Relaxed structures from a DFT study of interstitial W in LiTaO3 (R3c)

They can include metastable forms and reference structures, such as a clean host or a free molecule. Learned potentials proposed many of the starting structures, and made any amorphous part.

A periodic cell (Li16O48Ta16W, charge +4), relaxed in r2SCAN:
81
Lattice="5.1374 -8.8982 0 -5.1374 -8.8982 0 -5.1374 -2.9661 -9.201" pbc="T T T"
Li -7.667 -16.273 -9.195
Li -2.627 -16.3 -9.198
Li -5.121 -11.915 -9.194
Ta -7.648 -10.362 -8.516
Ta -2.621 -10.34 -8.513
Ta -5.154 -6.001 -8.517
Ta -5.14 -14.83 -8.363
O -4.23 -19.396 -7.584
O -1.639 -11.757 -7.582
O -4.411 -4.439 -7.585
O -4.121 -16.159 -7.469
O -6.797 -15.047 -7.468
O -1.613 -15.031 -7.481
O -4.492 -13.286 -7.47
O -6.727 -11.68 -7.483
O -4.237 -10.581 -7.518
O -1.936 -8.882 -7.487
O -7.043 -8.843 -7.515
O -4.135 -7.277 -7.515
Li -5.151 -17.735 -6.927
Li -7.652 -13.363 -6.924
Li -2.608 -13.388 -6.928
Li -5.137 -8.898 -6.829
Ta 0.002 -11.869 -6.587
Ta -2.532 -16.378 -6.193
Ta -5.111 -11.805 -6.192
Ta -2.641 -7.422 -6.191
O -3.578 -17.641 -5.186
O -3.217 -14.79 -5.216
O -6.135 -13.192 -5.215
O -0.977 -13.194 -5.185
O -3.495 -12.071 -5.177
O -0.667 -10.356 -5.181
O -5.766 -10.32 -5.199
O -3.592 -8.734 -5.199
O -6.059 -7.64 -5.194
O -0.928 -7.614 -5.209
O -3.217 -5.881 -5.189
O -3.503 -3.146 -5.186
Li -5.136 -14.827 -4.711
Li -7.615 -10.315 -4.57
Li -2.677 -10.339 -4.571
Li -5.122 -6.04 -4.577
W -0.005 -11.863 -4.094
Ta -2.702 -13.465 -3.908
Ta -0.037 -8.728 -3.903
Ta -2.409 -4.505 -3.906
Ta -5.141 -8.897 -3.85
O 0.841 -13.357 -3.022
O -1.717 -11.849 -3.019
O 0.869 -10.388 -3.016
O -1.67 -18.051 -2.923
O -1.584 -14.639 -2.894
O -4.269 -13.534 -2.89
O -4.083 -10.214 -2.922
O -1.613 -9.105 -2.89
O -4.52 -7.322 -2.929
O 0.692 -7.335 -2.893
O -1.563 -5.827 -2.889
O -1.946 -2.944 -2.902
Li -5.122 -11.813 -2.279
Li 2.603 -7.452 -2.273
Li -2.623 -7.418 -2.276
Li 0.002 -11.854 -1.691
Ta -0.031 -14.836 -1.554
Ta -2.56 -10.358 -1.552
Ta 2.582 -10.405 -1.552
Ta -0.001 -5.935 -1.538
O -3.579 -11.724 -0.672
O 1.908 -8.838 -0.674
O -3.475 -6.136 -0.669
O -1.017 -16.14 -0.627
O -0.604 -13.296 -0.571
O 1.543 -11.676 -0.569
O -0.941 -10.622 -0.563
O -3.201 -8.857 -0.616
O -0.978 -7.28 -0.599
O 1.648 -6.102 -0.594
O -0.682 -4.415 -0.602
O -0.935 -1.703 -0.616
Li -5.14 -8.898 -0.313

A periodic cell (Li16O48Ta16W, charge +2, atomic moments summing to 1.8 μB), relaxed in r2SCAN:
81
Lattice="5.1374 -8.8982 0 -5.1374 -8.8982 0 -5.1374 -2.9661 -9.201" pbc="T T T"
Li -7.692 -16.308 -9.185
Li -2.582 -16.304 -9.196
Li -5.137 -11.885 -9.185
Ta -7.645 -10.368 -8.522
Ta -2.62 -10.336 -8.516
Ta -5.157 -6.001 -8.521
Ta -5.144 -14.831 -8.357
O -4.219 -19.406 -7.601
O -1.64 -11.742 -7.593
O -4.425 -4.447 -7.594
O -4.146 -16.171 -7.455
O -1.632 -15.057 -7.506
O -6.8 -15.016 -7.456
O -4.472 -13.292 -7.466
O -6.697 -11.683 -7.506
O -4.235 -10.574 -7.518
O -1.949 -8.85 -7.513
O -7.045 -8.844 -7.522
O -4.138 -7.276 -7.517
Li -2.578 -13.382 -6.911
Li -7.677 -13.33 -6.894
Li -0.032 -8.87 -6.92
Li -5.138 -8.899 -6.833
Ta 0.001 -11.865 -6.549
Ta -2.554 -16.366 -6.176
Ta -5.113 -11.831 -6.172
Ta -2.619 -7.408 -6.173
O -0.988 -13.255 -5.26
O -0.724 -10.313 -5.265
O -3.438 -3.121 -5.264
O -3.57 -17.669 -5.197
O -3.218 -14.802 -5.214
O -6.124 -13.185 -5.21
O -3.474 -12.053 -5.194
O -5.759 -10.324 -5.195
O -3.589 -8.723 -5.194
O -6.067 -7.642 -5.192
O -0.939 -7.607 -5.207
O -3.243 -5.872 -5.198
Li -7.623 -10.336 -4.572
Li -2.649 -10.336 -4.594
Li -5.144 -6.018 -4.602
Li -0.004 -5.937 -4.611
W -0.003 -11.858 -4.046
Ta -2.596 -13.417 -3.924
Ta -0.05 -8.851 -3.925
Ta -2.505 -4.432 -3.922
Ta -5.141 -8.898 -3.841
O -1.661 -18.02 -2.906
O -1.566 -14.656 -2.902
O -4.218 -13.554 -2.925
O 0.853 -13.438 -2.925
O -1.804 -11.813 -2.934
O 0.948 -10.331 -2.927
O -4.114 -10.219 -2.902
O -1.636 -9.114 -2.901
O 0.643 -7.37 -2.928
O -4.501 -7.343 -2.91
O -1.573 -5.768 -2.921
O -1.935 -2.918 -2.908
Li -5.129 -11.855 -2.284
Li -2.583 -7.407 -2.296
Li 2.565 -7.428 -2.284
Li 0.013 -11.879 -1.682
Ta -0.006 -14.829 -1.555
Ta -2.559 -10.388 -1.556
Ta 2.561 -10.388 -1.551
Ta -0.001 -5.937 -1.622
O -3.57 -11.736 -0.654
O 1.896 -8.836 -0.656
O -3.468 -6.122 -0.653
O -1.015 -16.138 -0.625
O -0.933 -10.613 -0.551
O -3.195 -8.856 -0.622
O -0.992 -7.261 -0.632
O 1.64 -6.127 -0.631
O -0.654 -4.411 -0.636
O -0.933 -1.705 -0.618
O -0.616 -13.301 -0.549
O 1.557 -11.684 -0.547
Li -5.135 -8.9 -0.258

A periodic cell (Li16O48Ta16W), relaxed in r2SCAN:
81
Lattice="5.1374 -8.8982 0 -5.1374 -8.8982 0 -5.1374 -2.9661 -9.201" pbc="T T T"
Li -5.149 -11.837 -9.182
Li -7.677 -7.419 -9.185
Li -2.587 -7.443 -9.187
Ta -7.608 -10.354 -8.533
Ta -2.651 -10.308 -8.535
Ta -5.161 -6.042 -8.539
Ta -5.141 -14.831 -8.352
O -4.224 -19.407 -7.632
O -1.636 -11.748 -7.627
O -4.415 -4.453 -7.611
O -1.642 -15.086 -7.519
O -6.664 -11.679 -7.525
O -4.236 -10.576 -7.509
O -7.044 -8.844 -7.51
O -1.967 -8.827 -7.528
O -4.134 -7.278 -7.507
O -4.162 -16.181 -7.44
O -6.793 -14.996 -7.435
O -4.452 -13.308 -7.443
Li -2.551 -13.388 -6.892
Li -7.665 -13.308 -6.887
Li -0.051 -8.884 -6.903
Li -5.137 -8.898 -6.821
Ta 0.004 -11.871 -6.578
Ta -2.58 -16.346 -6.145
Ta -5.107 -11.861 -6.142
Ta -2.595 -7.391 -6.144
O -3.393 -2.991 -5.352
O -0.928 -13.332 -5.337
O -0.829 -10.35 -5.347
O -3.583 -17.698 -5.202
O -3.198 -14.799 -5.217
O -6.145 -13.158 -5.219
O -3.435 -12.045 -5.196
O -5.736 -10.324 -5.183
O -3.597 -8.702 -5.179
O -6.078 -7.657 -5.177
O -0.95 -7.643 -5.213
O -3.259 -5.841 -5.201
Li -5.146 -14.825 -4.611
Li -7.599 -10.315 -4.572
Li -2.671 -10.321 -4.584
Li -5.138 -6.041 -4.589
W 0.013 -11.86 -4.063
Ta -0.067 -9.045 -3.957
Ta -2.671 -4.305 -3.954
Ta -2.427 -13.347 -3.943
Ta -5.142 -8.898 -3.822
O -1.66 -18.003 -2.887
O -1.553 -14.69 -2.908
O -4.157 -13.566 -2.936
O 0.782 -13.457 -2.851
O -1.776 -11.763 -2.86
O 0.997 -10.382 -2.858
O -4.124 -10.23 -2.889
O -1.673 -9.123 -2.911
O -4.488 -7.35 -2.892
O 0.597 -7.434 -2.925
O -1.606 -5.701 -2.918
O -1.91 -2.885 -2.913
Li -5.114 -11.905 -2.305
Li -2.545 -7.373 -2.312
Li 2.514 -7.416 -2.293
Ta -0.013 -5.942 -1.792
Li -0.005 -11.864 -1.686
Ta -0.008 -14.828 -1.532
Ta -2.56 -10.377 -1.535
Ta 2.567 -10.394 -1.53
O -1.02 -7.244 -0.654
O -1.024 -16.153 -0.619
O -3.549 -11.742 -0.642
O 1.881 -8.854 -0.642
O -3.212 -8.842 -0.615
O 1.626 -6.159 -0.648
O -3.476 -6.099 -0.633
O -0.62 -4.411 -0.643
O -0.913 -1.705 -0.607
O -0.643 -13.3 -0.522
O 1.565 -11.705 -0.522
O -0.925 -10.59 -0.522
Li -5.141 -8.891 -0.201

A periodic cell (Li16O48Ta16W, charge +6), relaxed in r2SCAN:
81
Lattice="5.1374 -8.8982 0 -5.1374 -8.8982 0 -5.1374 -2.9661 -9.201" pbc="T T T"
Li -7.656 -7.472 -9.189
Ta -7.69 -10.394 -8.746
Ta -5.2 -14.894 -8.425
Ta -2.647 -10.291 -8.419
Ta -5.044 -5.917 -8.404
O -4.163 -19.559 -7.507
Li -5.092 -17.848 -7.474
O -4.516 -13.307 -7.457
O -6.706 -11.609 -7.49
O -7.174 -8.888 -7.492
O -4.196 -16.154 -7.377
O -6.827 -15.006 -7.431
O -1.624 -15.043 -7.444
O -1.605 -11.67 -7.447
O -4.224 -10.516 -7.359
O -1.896 -8.826 -7.44
O -4.136 -7.289 -7.435
O -4.459 -4.439 -7.35
Li -7.678 -13.282 -7.038
Li -5.228 -8.865 -7.046
Li -2.576 -13.342 -6.8
Li -7.783 -10.36 -6.4
Ta -2.503 -16.237 -6.246
Ta -5.125 -11.972 -6.244
Ta -0.137 -11.801 -6.247
Ta -2.562 -7.418 -6.204
O -3.198 -14.813 -5.172
O -6.213 -13.137 -5.155
O -1.013 -13.143 -5.179
O -3.549 -12.083 -5.167
O -6.073 -7.694 -5.162
O -3.377 -17.884 -5.056
O -6.104 -10.374 -5.073
O -0.589 -10.321 -5.119
O -3.532 -8.766 -5.148
O -0.936 -7.542 -5.121
O -3.276 -5.902 -5.149
O -3.383 -2.873 -5.067
Li -5.084 -14.757 -4.582
Li -0.089 -14.801 -4.641
Li -2.561 -10.457 -4.576
W 2.568 -10.383 -4.057
Ta -2.571 -13.347 -3.881
Ta -4.968 -8.815 -3.874
Ta -0.155 -8.769 -3.878
Ta -2.609 -4.639 -3.876
O -1.566 -14.666 -2.888
O -4.23 -13.559 -2.892
O 0.911 -13.505 -2.871
O -1.944 -11.81 -2.889
O -4.166 -10.234 -2.884
O -4.474 -7.358 -2.85
O 0.679 -7.38 -2.88
O -1.58 -5.788 -2.857
O -1.663 -18.075 -2.836
O 1.079 -10.194 -2.826
O -1.658 -9.092 -2.849
O -1.982 -2.863 -2.835
Li -0.04 -11.861 -2.289
Li -2.565 -7.416 -2.333
Li 2.557 -7.372 -2.256
Li 0.031 -2.973 -2.248
Ta -0.076 -14.802 -1.574
Ta -2.564 -10.452 -1.572
Ta 0.046 -5.863 -1.573
Ta 2.567 -10.379 -1.192
O -0.979 -7.265 -0.652
O -0.933 -10.624 -0.565
O -3.246 -8.869 -0.648
O -3.526 -6.104 -0.606
O -0.616 -4.382 -0.562
O -1.039 -16.11 -0.545
O -0.665 -13.305 -0.522
O -3.577 -11.712 -0.543
O 1.643 -6.119 -0.542
O 1.6 -11.76 -0.439
O 1.847 -8.841 -0.449
O -0.885 -1.617 -0.441
Li 0.021 -17.703 -0.005
Li -2.583 -13.338 -0.041
Li -0.073 -8.918 -0.034

A periodic cell (Li16O48Ta16W, charge +1, atomic moments summing to 0.9 μB), relaxed in r2SCAN:
81
Lattice="5.1374 -8.8982 0 -5.1374 -8.8982 0 -5.1374 -2.9661 -9.201" pbc="T T T"
Li -5.137 -11.872 -9.185
Li -2.564 -7.431 -9.179
Ta -7.642 -10.366 -8.526
Ta -2.635 -10.311 -8.519
Ta -5.15 -6.038 -8.537
Ta -5.142 -14.83 -8.354
O -4.231 -19.393 -7.613
O -1.637 -11.745 -7.622
O -4.435 -4.456 -7.591
O -1.629 -15.073 -7.501
O -4.465 -13.295 -7.458
O -6.697 -11.684 -7.513
O -4.239 -10.574 -7.514
O -7.041 -8.85 -7.52
O -1.96 -8.827 -7.531
O -4.129 -7.278 -7.507
O -4.15 -16.173 -7.446
O -6.795 -15.001 -7.447
Li -2.563 -13.377 -6.912
Li -7.691 -13.327 -6.881
Li -0.06 -8.861 -6.915
Li -5.124 -8.897 -6.829
Ta 0.001 -11.86 -6.57
Ta -2.558 -16.363 -6.173
Ta -5.124 -11.849 -6.16
Ta -2.599 -7.388 -6.142
O -0.859 -10.334 -5.348
O -3.411 -3.082 -5.319
O -3.567 -17.699 -5.214
O -3.208 -14.8 -5.214
O -6.131 -13.175 -5.206
O -0.967 -13.216 -5.241
O -3.477 -12.057 -5.191
O -5.751 -10.318 -5.191
O -3.598 -8.708 -5.187
O -6.076 -7.638 -5.18
O -0.942 -7.635 -5.22
O -3.247 -5.849 -5.189
Li -7.601 -10.324 -4.555
Li -2.683 -10.334 -4.602
Li -5.147 -5.991 -4.603
Li -0.034 -5.966 -4.6
W 0.033 -11.764 -4.054
Ta -0.05 -9.016 -3.978
Ta -2.587 -13.408 -3.922
Ta -2.579 -4.345 -3.916
Ta -5.137 -8.895 -3.833
O -1.645 -18.004 -2.881
O -1.576 -14.664 -2.905
O -4.204 -13.551 -2.933
O 0.808 -13.426 -2.91
O -1.776 -11.826 -2.932
O -4.113 -10.228 -2.901
O -1.649 -9.14 -2.91
O 0.61 -7.405 -2.924
O -4.492 -7.337 -2.906
O -1.595 -5.722 -2.909
O -1.895 -2.889 -2.902
O 1.026 -10.353 -2.847
Li -2.564 -7.402 -2.326
Li 2.529 -7.429 -2.285
Li 0.016 -2.978 -2.268
Li 0.042 -11.88 -1.683
Ta -0.018 -6 -1.707
Ta -0.008 -14.824 -1.558
Ta -2.549 -10.383 -1.557
Ta 2.578 -10.378 -1.514
O -3.545 -11.744 -0.651
O -1.019 -16.133 -0.63
O -0.917 -10.61 -0.552
O -3.201 -8.865 -0.616
O 1.892 -8.837 -0.641
O -1.015 -7.274 -0.64
O -3.474 -6.118 -0.647
O 1.629 -6.141 -0.641
O -0.623 -4.424 -0.638
O -0.896 -1.708 -0.608
O -0.616 -13.297 -0.54
O 1.581 -11.695 -0.518
Li -5.139 -8.894 -0.243
Li -2.55 -4.452 -0.001

A periodic cell (Li16O48Ta16W, charge +3, atomic moments summing to 0.9 μB), relaxed in r2SCAN:
81
Lattice="5.1374 -8.8982 0 -5.1374 -8.8982 0 -5.1374 -2.9661 -9.201" pbc="T T T"
Li -7.675 -16.29 -9.19
Li -2.607 -16.304 -9.199
Li -5.127 -11.899 -9.196
Ta -7.662 -10.369 -8.518
Ta -2.615 -10.336 -8.511
Ta -5.155 -6.006 -8.521
Ta -5.138 -14.835 -8.36
O -4.229 -19.427 -7.597
O -1.645 -11.754 -7.583
O -4.409 -4.459 -7.582
O -4.135 -16.174 -7.465
O -6.797 -15.034 -7.465
O -1.623 -15.046 -7.496
O -4.49 -13.291 -7.463
O -6.717 -11.681 -7.494
O -4.236 -10.577 -7.518
O -1.936 -8.869 -7.497
O -7.046 -8.848 -7.521
O -4.132 -7.279 -7.518
Li -5.155 -17.773 -6.914
Li -7.662 -13.351 -6.911
Li -2.6 -13.391 -6.928
Li -5.132 -8.894 -6.839
Ta -0.01 -11.899 -6.558
Ta -2.537 -16.38 -6.191
Ta -5.119 -11.808 -6.188
Ta -2.622 -7.411 -6.179
O -3.563 -17.648 -5.185
O -3.236 -14.801 -5.227
O -6.144 -13.18 -5.212
O -1.004 -13.239 -5.222
O -3.497 -12.06 -5.181
O -5.766 -10.316 -5.199
O -0.648 -10.317 -5.24
O -3.585 -8.73 -5.199
O -6.06 -7.636 -5.195
O -0.934 -7.606 -5.2
O -3.225 -5.87 -5.197
O -3.495 -3.11 -5.199
Li -5.151 -14.834 -4.681
Li -7.62 -10.322 -4.555
Li -2.665 -10.336 -4.584
Li -5.129 -6.007 -4.596
W -0.032 -11.828 -4.064
Ta -2.672 -13.46 -3.933
Ta -0.032 -8.794 -3.902
Ta -2.451 -4.471 -3.904
Ta -5.133 -8.893 -3.85
O 0.834 -13.379 -2.991
O -1.752 -11.855 -2.979
O 0.943 -10.325 -2.952
O -1.647 -18.031 -2.905
O -1.589 -14.651 -2.897
O -4.255 -13.546 -2.911
O -4.089 -10.219 -2.92
O -1.624 -9.124 -2.904
O -4.506 -7.324 -2.926
O 0.665 -7.347 -2.905
O -1.583 -5.798 -2.894
O -1.936 -2.935 -2.896
Li -5.121 -11.831 -2.28
Li -2.604 -7.42 -2.281
Li 2.586 -7.443 -2.275
Li 0.028 -11.849 -1.684
Ta -0.024 -14.825 -1.567
Ta -2.559 -10.378 -1.553
Ta 2.574 -10.392 -1.552
Ta -0.001 -5.943 -1.571
O -3.57 -11.737 -0.668
O 1.91 -8.831 -0.662
O -3.479 -6.133 -0.663
O -1.014 -16.127 -0.626
O -0.606 -13.292 -0.567
O -0.934 -10.617 -0.56
O -3.198 -8.864 -0.623
O -0.99 -7.275 -0.616
O 1.642 -6.113 -0.607
O -0.669 -4.418 -0.616
O -0.924 -1.705 -0.618
O 1.557 -11.674 -0.549
Li -5.139 -8.893 -0.293

A periodic cell (Li16O48Ta16W, charge +3, atomic moments summing to 2.8 μB), relaxed in r2SCAN:
81
Lattice="5.1374 -8.8982 0 -5.1374 -8.8982 0 -5.1374 -2.9661 -9.201" pbc="T T T"
Li -7.678 -16.284 -9.185
Li -2.61 -16.305 -9.19
Li -5.126 -11.903 -9.188
Ta -7.625 -10.368 -8.542
Ta -2.629 -10.314 -8.539
Ta -5.17 -6.026 -8.544
Ta -5.141 -14.833 -8.333
O -4.237 -19.409 -7.618
O -1.626 -11.758 -7.613
O -4.414 -4.436 -7.609
O -1.622 -15.051 -7.496
O -6.708 -11.677 -7.498
O -4.228 -10.579 -7.519
O -1.948 -8.864 -7.503
O -7.049 -8.847 -7.522
O -4.139 -7.272 -7.517
O -4.138 -16.17 -7.44
O -6.801 -15.028 -7.444
O -4.479 -13.291 -7.446
Li -2.589 -13.39 -6.918
Li -7.661 -13.344 -6.906
Li -0.029 -8.865 -6.908
Li -5.136 -8.898 -6.829
Ta 0.003 -11.87 -6.636
Ta -2.54 -16.376 -6.176
Ta -5.112 -11.813 -6.175
Ta -2.633 -7.417 -6.173
O -0.957 -13.181 -5.251
O -0.674 -10.375 -5.254
O -3.518 -3.126 -5.251
O -3.562 -17.662 -5.186
O -3.197 -14.79 -5.216
O -6.145 -13.174 -5.212
O -3.485 -12.05 -5.18
O -5.769 -10.318 -5.197
O -3.59 -8.735 -5.194
O -6.057 -7.637 -5.191
O -0.938 -7.63 -5.206
O -3.239 -5.881 -5.189
Li -5.137 -14.834 -4.681
Li -7.635 -10.343 -4.577
Li -2.646 -10.339 -4.58
Li -5.139 -6.004 -4.594
W -0.004 -11.856 -3.983
Ta -2.623 -13.422 -3.922
Ta -0.041 -8.828 -3.92
Ta -2.486 -4.451 -3.919
Ta -5.142 -8.897 -3.839
O -1.658 -18.029 -2.899
O -1.565 -14.638 -2.905
O -4.229 -13.545 -2.919
O 0.856 -13.434 -2.918
O -1.798 -11.818 -2.92
O 0.937 -10.333 -2.908
O -4.106 -10.213 -2.9
O -1.624 -9.124 -2.905
O 0.657 -7.365 -2.923
O -4.51 -7.341 -2.906
O -1.578 -5.784 -2.915
O -1.951 -2.925 -2.91
Li -2.55 -16.334 -2.296
Li -5.129 -11.834 -2.299
Li -2.6 -7.419 -2.299
Li 0.014 -11.86 -1.619
Ta -0.002 -5.939 -1.627
Ta -0.009 -14.823 -1.55
Ta -2.559 -10.389 -1.548
Ta 2.561 -10.389 -1.545
O -3.579 -11.738 -0.657
O 1.899 -8.829 -0.659
O -3.464 -6.129 -0.655
O -1.023 -16.136 -0.63
O -3.191 -8.849 -0.626
O -0.978 -7.269 -0.628
O 1.636 -6.109 -0.624
O -0.67 -4.424 -0.631
O -0.93 -1.711 -0.618
O -0.607 -13.302 -0.534
O 1.556 -11.674 -0.527
O -0.944 -10.616 -0.529
Li -5.137 -8.894 -0.392

A periodic cell (Li16O48Ta16W, charge +5, atomic moments summing to 0.9 μB), relaxed in r2SCAN:
81
Lattice="5.1374 -8.8982 0 -5.1374 -8.8982 0 -5.1374 -2.9661 -9.201" pbc="T T T"
Li -7.661 -16.259 -9.194
Li -2.641 -16.301 -9.195
Li -5.114 -11.927 -9.193
Ta -7.617 -10.355 -8.535
Ta -2.641 -10.316 -8.533
Ta -5.163 -6.031 -8.537
Ta -5.14 -14.83 -8.336
O -4.242 -19.396 -7.594
O -1.632 -11.768 -7.594
O -4.403 -4.432 -7.593
O -4.118 -16.159 -7.45
O -1.603 -15.036 -7.475
O -4.493 -13.284 -7.45
O -6.728 -11.669 -7.477
O -4.235 -10.58 -7.518
O -1.945 -8.888 -7.483
O -7.041 -8.844 -7.516
O -4.136 -7.277 -7.517
O -6.799 -15.049 -7.45
Li -5.16 -17.725 -6.936
Li -7.637 -13.361 -6.934
Li -2.612 -13.4 -6.938
Li -5.136 -8.898 -6.816
Ta 0.003 -11.87 -6.675
Ta -2.526 -16.39 -6.19
Ta -5.103 -11.792 -6.189
Ta -2.655 -7.421 -6.189
O -3.572 -17.65 -5.174
O -3.203 -14.787 -5.219
O -6.146 -13.18 -5.218
O -0.947 -13.132 -5.182
O -3.491 -12.062 -5.163
O -0.632 -10.415 -5.177
O -5.764 -10.317 -5.194
O -3.595 -8.733 -5.193
O -6.058 -7.642 -5.189
O -0.933 -7.629 -5.214
O -3.227 -5.88 -5.177
O -3.571 -3.148 -5.182
Li -5.137 -14.828 -4.763
Li -7.616 -10.326 -4.575
Li -2.667 -10.33 -4.575
Li -5.135 -6.034 -4.582
W -0.006 -11.862 -4.011
Ta -2.709 -13.471 -3.92
Ta -0.038 -8.719 -3.916
Ta -2.4 -4.508 -3.919
Ta -5.141 -8.896 -3.845
O 0.833 -13.327 -2.998
O -1.685 -11.86 -2.992
O 0.845 -10.409 -2.991
O -1.668 -18.059 -2.913
O -1.575 -14.623 -2.899
O -4.269 -13.531 -2.894
O -4.076 -10.207 -2.912
O -1.603 -9.124 -2.898
O -4.528 -7.317 -2.92
O 0.694 -7.336 -2.897
O -1.565 -5.828 -2.895
O -1.967 -2.944 -2.908
Li -2.528 -16.354 -2.293
Li -5.121 -11.805 -2.302
Li -2.628 -7.423 -2.298
Li 0.004 -11.855 -1.621
Ta -0.002 -5.934 -1.56
Ta -0.037 -14.84 -1.539
Ta 2.59 -10.408 -1.536
Ta -2.561 -10.35 -1.537
O -3.582 -11.724 -0.671
O 1.908 -8.836 -0.673
O -3.473 -6.139 -0.667
O -1.022 -16.145 -0.623
O -3.201 -8.85 -0.61
O -0.969 -7.285 -0.606
O 1.646 -6.092 -0.601
O -0.692 -4.423 -0.607
O -0.927 -1.705 -0.61
O -0.597 -13.303 -0.547
O 1.546 -11.667 -0.544
O -0.949 -10.625 -0.54
Li -5.14 -8.897 -0.439

A periodic cell (Li16O48Ta16W, charge +6), relaxed in r2SCAN:
81
Lattice="5.1374 -8.8982 0 -5.1374 -8.8982 0 -5.1374 -2.9661 -9.201" pbc="T T T"
Li -2.614 -16.304 -9.107
Ta -5.027 -14.769 -8.757
Ta -7.893 -10.241 -8.575
Ta -5.243 -6.035 -8.571
Ta -2.588 -10.37 -8.532
O -4.283 -19.496 -7.484
O -4.23 -16.014 -7.491
O -1.656 -15 -7.472
O -6.896 -14.778 -7.471
O -4.613 -13.295 -7.498
O -6.925 -11.866 -7.453
O -1.606 -11.715 -7.51
O -4.27 -10.557 -7.522
O -7.184 -8.816 -7.504
O -1.923 -8.826 -7.499
O -4.134 -7.196 -7.485
O -4.31 -4.406 -7.479
Li -5.105 -17.71 -6.936
Li -2.612 -13.371 -6.933
Li -5.271 -8.839 -6.909
W -2.633 -4.437 -6.714
Li -5.091 -14.796 -6.16
Ta -0.215 -11.75 -6.153
Ta -5.034 -11.734 -6.196
Ta -2.613 -7.584 -6.189
Ta -2.612 -16.288 -6.15
O -6.262 -13.197 -5.326
O -3.197 -5.77 -5.325
O -3.495 -3.248 -5.315
O -3.656 -17.593 -5.214
O -3.373 -14.751 -5.208
O -1.057 -13.158 -5.199
O -3.53 -12.022 -5.175
O -5.844 -10.313 -5.228
O -0.746 -10.287 -5.167
O -3.601 -8.755 -5.176
O -6.107 -7.6 -5.209
O -0.951 -7.473 -5.216
Li -2.624 -19.223 -4.658
Li -0.063 -14.798 -4.643
Li -2.622 -10.363 -4.409
Li -0.027 -5.964 -4.097
Ta -2.653 -13.345 -3.851
Ta -5.198 -8.859 -3.871
Ta -0.032 -8.858 -3.85
Ta -2.597 -4.428 -3.691
O -1.701 -17.945 -2.9
O -1.629 -14.66 -2.903
O -4.282 -13.578 -2.859
O 0.859 -13.489 -2.898
O -2.028 -11.803 -2.914
O -4.19 -10.167 -2.908
O 0.989 -10.181 -2.924
O -1.692 -9.089 -2.926
O -4.551 -7.311 -2.925
O -1.903 -2.886 -2.906
O 0.58 -7.345 -2.831
O -1.62 -5.777 -2.842
Li -0.109 -11.773 -2.518
Li -2.631 -16.274 -2.371
Li -2.644 -7.452 -2.359
Li -5.102 -11.837 -2.342
Ta -0.122 -14.809 -1.626
Ta -2.645 -10.343 -1.591
Ta 2.6 -10.277 -1.619
Ta -0.028 -5.992 -1.477
O 1.613 -11.717 -0.665
O -0.952 -10.546 -0.657
O -1.048 -16.134 -0.597
O -0.727 -13.277 -0.588
O -3.644 -11.661 -0.611
O -3.258 -8.798 -0.62
O 1.89 -8.829 -0.584
O -3.577 -6.068 -0.594
O -0.737 -4.42 -0.554
O -0.964 -1.649 -0.553
O -1.035 -7.259 -0.486
O 1.617 -6.099 -0.545
Li -0.032 -17.761 -0.078
Li -2.636 -13.29 -0.111
Li -0.033 -8.887 -0.079

A periodic cell (Li16O48Ta16W, charge +4), relaxed in r2SCAN:
81
Lattice="5.1374 -8.8982 0 -5.1374 -8.8982 0 -5.1374 -2.9661 -9.201" pbc="T T T"
Li -10.192 -11.835 -9.167
Ta -7.669 -10.369 -8.694
Ta -2.375 -10.312 -8.607
Ta -5.17 -5.785 -8.568
Ta -5.158 -14.816 -8.5
O -4.184 -7.242 -7.603
O -4.049 -19.417 -7.491
O -4.108 -16.166 -7.521
O -6.745 -14.983 -7.488
O -1.612 -15.008 -7.524
O -4.446 -13.259 -7.523
O -6.63 -11.602 -7.517
O -1.5 -11.61 -7.512
O -6.842 -8.845 -7.501
O -1.929 -8.782 -7.549
O -4.459 -4.332 -7.546
O -4.215 -10.344 -7.42
Li -7.71 -13.303 -6.961
Li -2.489 -13.263 -6.904
Li -0.023 -8.892 -6.879
W -4.921 -8.829 -6.612
Ta -2.645 -16.249 -6.26
Ta -5.115 -11.991 -6.198
Ta 0.052 -11.827 -6.183
Li -7.65 -10.337 -6.152
Ta -2.567 -7.364 -6.202
O -5.776 -10.275 -5.276
O -5.911 -7.676 -5.346
O -3.429 -17.674 -5.228
O -3.143 -14.778 -5.211
O -6.107 -13.194 -5.201
O -0.949 -13.133 -5.221
O -3.457 -12.043 -5.239
O -0.573 -10.283 -5.243
O -0.889 -7.61 -5.24
O -3.23 -5.852 -5.232
O -3.39 -3.049 -5.234
O -3.527 -8.766 -5.098
Li 0.02 -14.779 -4.608
Li -2.461 -10.399 -4.596
Li 0.014 -5.951 -4.526
Li 2.507 -10.353 -4.107
Ta -2.526 -13.304 -3.9
Ta -0.004 -8.837 -3.911
Ta -2.548 -4.404 -3.884
Ta -5.117 -8.932 -3.695
O 0.664 -7.299 -2.983
O -1.664 -17.952 -2.869
O -1.511 -14.64 -2.938
O -4.165 -13.512 -2.945
O 0.925 -13.507 -2.936
O -1.875 -11.777 -2.926
O 1.026 -10.144 -2.864
O -1.617 -9.102 -2.93
O -4.457 -7.367 -2.886
O -1.539 -5.704 -2.932
O -1.955 -2.867 -2.893
O -4.158 -10.27 -2.827
Li -2.485 -7.379 -2.461
Li -2.589 -16.228 -2.423
Li 0.044 -11.787 -2.353
Li -0.04 -2.998 -2.302
Ta 0.048 -14.723 -1.638
Ta -2.504 -10.417 -1.595
Ta 0.061 -5.864 -1.618
Ta 2.5 -10.333 -1.5
O -0.939 -7.223 -0.677
O 1.701 -6.12 -0.65
O -0.588 -4.324 -0.678
O -0.912 -16.13 -0.62
O -0.632 -13.274 -0.6
O -3.509 -11.664 -0.569
O 1.589 -11.701 -0.579
O -0.877 -10.568 -0.596
O -3.163 -8.825 -0.643
O -3.446 -6.053 -0.63
O -0.913 -1.597 -0.618
O 1.896 -8.819 -0.501
Li -0.012 -8.865 -0.064
Li -2.487 -4.389 -0.087
Li -2.573 -13.316 -0.007
